Relaxed structures: Cd3ZnTe2Se2

Biaxial strain was applied to Cd3ZnTe2Se2 in the (001) plane. Positive strain is tensile. Indices refer to the conventional cell of the ordered crystal (Pm). The atoms and the rest of the lattice relaxed, so that the only stress is the imposed one.

Cd3ZnTe2Se2 (Pm), -0.75% biaxial strain in the (001) plane, relaxed in PBEsol (GPAW):
{"group": "Pm", "cell": {"a": 7.067, "b": 4.32, "c": 7.629, "beta": 90.13}, "sites": [["Cd", "1a", 0.5149, 0, 0.3372], ["Cd", "1b", 0.5116, 0.5, 0.8281], ["Cd", "1b", 0.9874, 0.5, 0.1645], ["Se", "1a", 0.6399, 0, 0.6656], ["Se", "1b", 0.6166, 0.5, 0.1619], ["Te", "1a", 0.121, 0, 0.352], ["Te", "1b", 0.1156, 0.5, 0.8218], ["Zn", "1a", 0.9852, 0, 0.6689]]}

Cd3ZnTe2Se2 (Pm), -1.5% biaxial strain in the (001) plane, relaxed in PBEsol (GPAW):
{"group": "Pm", "cell": {"a": 7.013, "b": 4.287, "c": 7.687, "beta": 90.2}, "sites": [["Cd", "1a", 0.5158, 0, 0.3362], ["Cd", "1b", 0.5125, 0.5, 0.8275], ["Cd", "1b", 0.9885, 0.5, 0.165], ["Se", "1a", 0.6388, 0, 0.663], ["Se", "1b", 0.6157, 0.5, 0.1593], ["Te", "1a", 0.1204, 0, 0.355], ["Te", "1b", 0.1149, 0.5, 0.8245], ["Zn", "1a", 0.9855, 0, 0.6697]]}

Cd3ZnTe2Se2 (Pm), -2.25% biaxial strain in the (001) plane, relaxed in PBEsol (GPAW):
{"group": "Pm", "cell": {"a": 6.96, "b": 4.255, "c": 7.746, "beta": 90.27}, "sites": [["Cd", "1a", 0.5167, 0, 0.3351], ["Cd", "1b", 0.5135, 0.5, 0.8267], ["Cd", "1b", 0.9896, 0.5, 0.1656], ["Se", "1a", 0.6376, 0, 0.6602], ["Se", "1b", 0.6148, 0.5, 0.1565], ["Te", "1a", 0.1198, 0, 0.3581], ["Te", "1b", 0.1142, 0.5, 0.8272], ["Zn", "1a", 0.9858, 0, 0.6706]]}

Cd3ZnTe2Se2 (Pm), -2.25% biaxial strain in the (001) plane, other dimensions held, relaxed in PBEsol (GPAW):
{"group": "Pm", "cell": {"a": 6.96, "b": 4.255, "c": 7.572, "beta": 90.06}, "sites": [["Cd", "1a", 0.516, 0, 0.3369], ["Cd", "1b", 0.5117, 0.5, 0.8273], ["Cd", "1b", 0.9878, 0.5, 0.1648], ["Se", "1a", 0.6392, 0, 0.664], ["Se", "1b", 0.6153, 0.5, 0.1598], ["Te", "1a", 0.1211, 0, 0.3541], ["Te", "1b", 0.1154, 0.5, 0.8232], ["Zn", "1a", 0.9855, 0, 0.6699]]}
